TaNbMo8 (P-1)

This crystal was modelled from TaMo4 (I4/m) by replacing 50% of the Ta by Nb in an ordered pattern.

Structure relaxed by r2SCAN in a DFT program. Relaxed separately: the hybrid HSE06, PBEsol and the machine-learned potential PET-MAD-S 1.6.

Computing times, on virtual CPUs of a shared AMD EPYC server
Method | k-points | One run
r2SCAN | 6×6×6 | 2.1 min on 1 CPU
PBEsol | 6×6×6 | 84 s on 1 CPU
r2SCAN+SOC | 6×6×6 | 1.7 min on 4 CPUs
HSE06 | 6×6×6 | 77 s on 8 CPUs
PET-MAD-S 1.6 | n/a | under 1 s on 1 CPU
One run is the wall time to compute the 10-atom cell from scratch, at fixed geometry with those k-points, plus any analysis of its bands, orbitals and charges, which differs between methods.

HSE06 tends to make a metal's bands too wide and its moments too large, so a GGA is often nearer to measurement. The density of states is a broadened average over interpolated bands, and can be 20% or more from the value at the Fermi level itself.

The crystal is triclinic (P-1). Its primitive cell in fractional coordinates:
a, b, c = 5.267, 5.27, 6.361 Å; α, β, γ = 107.59°, 107.57°, 84.75°
Mo 0.7973 0.5967 0.0982
Mo 0.7975 0.5955 0.5984
Mo 0.2027 0.4033 0.9018
Mo 0.2025 0.4045 0.4016
Mo 0.4046 0.7978 0.3004
Mo 0.4035 0.797 0.8002
Mo 0.5954 0.2022 0.6996
Mo 0.5965 0.203 0.1998
Nb 0 0 0
Ta 0 0 0.5

At 0 K, r2SCAN finds no imaginary vibration at the zone centre.

Formation energy (eV/atom): r2SCAN gives −0.093, HSE06 gives −0.099, PBEsol gives −0.089, PET-MAD-S 1.6 gives −0.075
Volume per atom (Å³): r2SCAN gives 16.05, HSE06 gives 15.83, PBEsol gives 15.72, PET-MAD-S 1.6 gives 16.15
Bulk modulus (GPa): PBEsol gives 264, PET-MAD-S 1.6 gives 177
Density of states within 0.4 eV of E_F (states/eV per atom): r2SCAN gives 0.48, HSE06 gives 0.39, PBEsol gives 0.52
Shear modulus (GPa): PBEsol gives 120, PET-MAD-S 1.6 gives 93
Debye temperature from elasticity (K): PBEsol gives 439, PET-MAD-S 1.6 gives 386

It has no band gap in r2SCAN, and the states at the Fermi level are mainly Mo d. It has none in HSE06 either.